Relaxed structures: Ga8Te3Se5

The amount of As in a sheet of Ga8Te3Se5 was varied, by putting it in place of one Se atom (site 1 of 5) in cells of 48, 32 and 16 atoms. In each cell the atoms and the in-plane lattice relaxed.

A sheet of Ga8Te3Se5, relaxed in r2SCAN:
16
Lattice="3.8998 0 0 0 13.4634 0 0 0 18.0263" pbc="T T F"
Te 1.95 5.522 6.532
Te 0 8.976 6.525
Te 1.95 12.436 6.553
Se 0 2.245 6.82
Ga 0 6.696 7.846
Ga 1.95 10.138 7.847
Ga 0 0.07 7.924
Ga 1.95 3.295 7.928
Ga 0 6.722 10.284
Ga 1.95 10.109 10.284
Ga 0 0.006 10.357
Ga 1.95 3.348 10.364
Se 1.95 5.62 11.405
Se 0 8.974 11.369
Se 1.95 12.329 11.434
Se 0 2.244 11.478

A sheet of Ga8Te3Se5, relaxed in PBEsol:
16
Lattice="3.8698 0 0 0 13.3542 0 0 0 18.0263" pbc="T T F"
Te 1.935 5.482 6.522
Te 0 8.904 6.517
Te 1.935 12.332 6.541
Se 0 2.227 6.795
Ga 0 0.068 7.926
Ga 1.935 3.268 7.924
Ga 0 6.643 7.854
Ga 1.935 10.056 7.854
Ga 0 6.667 10.283
Ga 1.935 10.026 10.283
Ga 0 0.007 10.351
Ga 1.935 3.32 10.354
Se 1.935 5.573 11.419
Se 0 8.901 11.388
Se 1.935 12.23 11.449
Se 0 2.227 11.488

A sheet of Ga8Te3Se5, relaxed in HISS:
16
Lattice="3.8811 0 0 0 13.4055 0 0 0 18.0263" pbc="T T F"
Te 0 8.938 6.545
Te 1.941 5.501 6.552
Te 1.941 12.38 6.573
Se 0 2.236 6.834
Ga 0 6.669 7.849
Ga 1.941 10.093 7.849
Ga 0 0.07 7.923
Ga 1.941 3.28 7.925
Ga 0 6.693 10.286
Ga 1.941 10.064 10.286
Ga 0 0.007 10.356
Ga 1.941 3.334 10.361
Se 1.941 5.595 11.386
Se 0 8.935 11.353
Se 1.941 12.277 11.414
Se 0 2.235 11.457

As substituting for Se (site 1 of 5) in a sheet of Ga8Te3Se5, 6.67% As, spin-polarized, relaxed in r2SCAN:
48
Lattice="11.7308 0 0 0 13.4951 0 0 0 18.0263" pbc="T T F"
Te 1.955 5.535 6.544
Te 5.865 5.531 6.508
Te 9.776 5.535 6.544
Te 0 8.995 6.509
Te 3.913 9 6.506
Te 7.818 9 6.506
Te 5.865 12.473 6.544
Te 1.955 12.464 6.575
Te 9.776 12.464 6.575
Se 3.907 2.251 6.838
Se 7.824 2.251 6.838
Se 0 2.25 6.893
Ga 0 6.719 7.844
Ga 3.924 6.717 7.829
Ga 7.807 6.717 7.829
Ga 1.956 10.145 7.836
Ga 9.775 10.145 7.836
Ga 5.865 10.166 7.828
Ga 3.917 0.068 7.928
Ga 7.813 0.068 7.928
Ga 5.865 3.314 7.924
Ga 0 0.055 7.959
Ga 1.968 3.314 7.961
Ga 9.763 3.314 7.961
Ga 0 6.745 10.281
Ga 3.926 6.747 10.266
Ga 7.805 6.747 10.266
Ga 1.962 10.113 10.271
Ga 5.865 10.137 10.267
Ga 9.769 10.113 10.271
Ga 0 0.004 10.425
Ga 3.915 0.005 10.36
Ga 7.816 0.005 10.36
Ga 1.95 3.359 10.427
Ga 5.865 3.362 10.354
Ga 9.781 3.359 10.427
As 0 2.248 11.396
Se 5.865 5.636 11.393
Se 1.976 5.667 11.385
Se 9.755 5.667 11.385
Se 0 8.995 11.361
Se 3.922 8.995 11.352
Se 7.808 8.995 11.352
Se 1.972 12.323 11.419
Se 9.758 12.323 11.419
Se 5.865 12.354 11.429
Se 3.935 2.252 11.466
Se 7.796 2.252 11.466

As substituting for Se (site 1 of 5) in a sheet of Ga8Te3Se5, 6.67% As, spin-polarized, relaxed in PBEsol:
48
Lattice="11.6462 0 0 0 13.3899 0 0 0 18.0263" pbc="T T F"
Te 1.941 5.497 6.537
Te 5.823 5.491 6.489
Te 9.706 5.497 6.537
Te 0 8.925 6.492
Te 3.886 8.931 6.493
Te 7.761 8.931 6.493
Te 5.823 12.373 6.524
Te 1.941 12.363 6.567
Te 9.706 12.363 6.567
Se 3.878 2.232 6.817
Se 7.768 2.232 6.817
Se 0 2.233 6.896
Ga 3.9 6.667 7.832
Ga 7.746 6.667 7.832
Ga 1.941 10.061 7.84
Ga 5.823 10.087 7.831
Ga 9.705 10.061 7.84
Ga 3.894 0.064 7.929
Ga 7.753 0.064 7.929
Ga 5.823 3.29 7.916
Ga 0 6.673 7.85
Ga 0 0.045 7.971
Ga 1.96 3.292 7.967
Ga 9.686 3.292 7.967
Ga 5.823 3.338 10.34
Ga 0 6.696 10.279
Ga 3.901 6.694 10.26
Ga 7.745 6.694 10.26
Ga 1.947 10.03 10.266
Ga 9.699 10.03 10.266
Ga 5.823 10.059 10.263
Ga 0 0.018 10.431
Ga 3.889 0.004 10.354
Ga 7.757 0.004 10.354
Ga 1.923 3.327 10.427
Ga 9.723 3.327 10.427
As 0 2.233 11.448
Se 1.963 5.626 11.393
Se 5.823 5.591 11.406
Se 9.683 5.626 11.393
Se 0 8.928 11.38
Se 3.896 8.924 11.365
Se 7.751 8.924 11.365
Se 1.961 12.225 11.426
Se 9.686 12.225 11.426
Se 5.823 12.256 11.443
Se 3.909 2.235 11.47
Se 7.738 2.235 11.47

As substituting for Se (site 1 of 5) in a sheet of Ga8Te3Se5, 6.67% As, spin-polarized, relaxed in HISS:
48
Lattice="11.676 0 0 0 13.4418 0 0 0 18.0263" pbc="T T F"
Te 5.838 5.512 6.538
Te 0 8.959 6.538
Te 3.895 8.965 6.531
Te 7.781 8.965 6.531
Te 1.947 5.517 6.56
Te 9.73 5.517 6.56
Te 1.946 12.412 6.59
Te 5.838 12.421 6.573
Te 9.73 12.412 6.59
Se 3.891 2.241 6.846
Se 7.785 2.241 6.846
Se 0 2.24 6.892
Ga 0 6.689 7.847
Ga 3.901 6.691 7.836
Ga 7.775 6.691 7.836
Ga 1.948 10.109 7.843
Ga 5.838 10.123 7.837
Ga 9.728 10.109 7.843
Ga 3.894 0.071 7.927
Ga 7.782 0.071 7.927
Ga 1.958 3.299 7.949
Ga 5.838 3.294 7.922
Ga 9.718 3.299 7.949
Ga 0 0.057 7.952
Ga 0 6.715 10.285
Ga 3.906 6.723 10.273
Ga 7.77 6.723 10.273
Ga 1.955 10.072 10.279
Ga 5.838 10.096 10.275
Ga 9.721 10.072 10.279
Ga 3.894 0.006 10.361
Ga 7.782 0.006 10.361
Ga 5.838 3.346 10.355
Ga 1.975 3.366 10.408
Ga 9.701 3.366 10.408
Ga 0 13.405 10.409
As 0 2.24 11.302
Se 0 8.958 11.346
Se 3.904 8.959 11.344
Se 7.772 8.959 11.344
Se 1.967 5.645 11.378
Se 5.838 5.612 11.376
Se 9.709 5.645 11.378
Se 1.965 12.273 11.412
Se 5.838 12.308 11.41
Se 9.711 12.273 11.412
Se 3.918 2.243 11.457
Se 7.758 2.243 11.457

As substituting for Se (site 1 of 5) in a sheet of Ga8Te3Se5, 10% As, spin-polarized, relaxed in r2SCAN:
32
Lattice="3.9168 13.5112 0 -7.8336 0 0 0 0 18.0263" pbc="T T F"
Te -5.875 5.539 6.535
Te -1.959 5.539 6.535
Te -3.917 9.014 6.495
Te 0 9.005 6.5
Te -1.957 12.483 6.568
Te 1.957 12.483 6.568
Se 0 2.25 6.88
Se -3.917 2.256 6.87
Ga -3.917 6.734 7.826
Ga 0 6.724 7.831
Ga -1.957 10.159 7.826
Ga 1.957 10.159 7.826
Ga -3.917 0.062 7.937
Ga 0 0.055 7.953
Ga -5.876 3.32 7.96
Ga -1.958 3.32 7.96
Ga 0 6.748 10.27
Ga -3.917 6.772 10.26
Ga -1.953 10.129 10.263
Ga 1.953 10.129 10.263
Ga -3.917 -0.001 10.368
Ga 0 0.01 10.419
Ga -5.896 3.364 10.424
Ga -1.938 3.364 10.424
Se -3.917 9.018 11.348
Se 0 8.996 11.347
As 0 2.251 11.401
Se -5.86 5.674 11.377
Se -1.974 5.674 11.377
Se -1.947 12.337 11.415
Se 1.947 12.337 11.415
Se -3.917 2.258 11.453

As substituting for Se (site 1 of 5) in a sheet of Ga8Te3Se5, 10% As, spin-polarized, relaxed in PBEsol:
32
Lattice="3.8898 13.4057 0 -7.7796 0 0 0 0 18.0263" pbc="T T F"
Te -5.834 5.5 6.525
Te -1.945 5.5 6.525
Te -3.89 8.945 6.476
Te 0 8.935 6.481
Te -1.944 12.382 6.554
Te 1.944 12.382 6.554
Se -3.89 2.237 6.861
Se 0 2.23 6.883
Ga -3.89 6.688 7.827
Ga 0 6.677 7.834
Ga -1.943 10.076 7.826
Ga 1.943 10.076 7.826
Ga -3.89 0.052 7.939
Ga 0 0.04 7.963
Ga -5.832 3.3 7.966
Ga -1.948 3.3 7.966
Ga -3.89 6.724 10.251
Ga 0 6.698 10.264
Ga -1.94 10.048 10.255
Ga 1.94 10.048 10.255
Ga 0 0.024 10.422
Ga -5.871 3.332 10.424
Ga -1.909 3.332 10.424
Ga 0 13.401 10.363
Se -3.89 2.24 11.448
Se -5.818 5.634 11.382
Se -1.961 5.634 11.382
Se 0 8.928 11.36
Se -3.89 8.95 11.361
Se -1.934 12.237 11.423
Se 1.934 12.237 11.423
As 0 2.234 11.454

As substituting for Se (site 1 of 5) in a sheet of Ga8Te3Se5, 10% As, spin-polarized, relaxed in HISS:
32
Lattice="3.8948 13.463 0 -7.7896 0 0 0 0 18.0263" pbc="T T F"
Te -3.895 8.982 6.527
Te 0 8.971 6.531
Te -5.841 5.522 6.553
Te -1.949 5.522 6.553
Te -1.945 12.435 6.587
Te 1.945 12.435 6.587
Se -3.895 2.245 6.865
Se 0 2.242 6.885
Ga -3.895 6.708 7.835
Ga 0 6.696 7.838
Ga -1.945 10.128 7.837
Ga 1.945 10.128 7.837
Ga -3.895 0.07 7.935
Ga 0 0.058 7.947
Ga -5.838 3.306 7.949
Ga -1.951 3.306 7.949
Ga 0 6.72 10.277
Ga -3.895 6.75 10.27
Ga -1.94 10.093 10.273
Ga 1.94 10.093 10.273
Ga -3.895 0.004 10.367
Ga -5.824 3.374 10.406
Ga -1.965 3.374 10.406
Ga -3.895 13.429 10.405
As 0 2.242 11.301
Se -3.895 8.986 11.34
Se 0 8.959 11.339
Se -5.826 5.654 11.375
Se -1.964 5.654 11.375
Se -1.931 12.292 11.41
Se 1.931 12.292 11.41
Se -3.895 2.248 11.458

As substituting for Se (site 1 of 5) in a sheet of Ga8Te3Se5, 20% As, relaxed in r2SCAN:
16
Lattice="3.9375 0 0 0 13.5292 0 0 0 18.0263" pbc="T T F"
Te 0 9 6.46
Te 1.969 12.482 6.53
Te 1.969 5.518 6.598
Se 0 2.234 6.939
Ga 0 6.749 7.84
Ga 1.969 10.152 7.788
Ga 0 13.525 7.94
Ga 1.969 3.284 8.012
Ga 1.969 10.159 10.227
Ga 0 6.81 10.268
Ga 0 0.044 10.397
Ga 1.969 3.369 10.525
Se 1.969 5.727 11.348
Se 0 9.057 11.323
As 0 2.281 11.385
Se 1.969 12.353 11.368

As substituting for Se (site 1 of 5) in a sheet of Ga8Te3Se5, 20% As, relaxed in PBEsol:
16
Lattice="3.9135 0 0 0 13.4302 0 0 0 18.0263" pbc="T T F"
Te 0 8.933 6.445
Te 1.957 12.387 6.516
Te 1.957 5.478 6.592
Se 0 2.214 6.936
Ga 0 6.703 7.843
Ga 1.957 10.074 7.786
Ga 0 13.413 7.945
Ga 1.957 3.26 8.021
Ga 1.957 10.082 10.218
Ga 0 6.767 10.262
Ga 0 0.04 10.394
Ga 1.957 3.355 10.521
Se 0 8.997 11.336
As 0 2.265 11.395
Se 1.957 5.694 11.36
Se 1.957 12.258 11.379
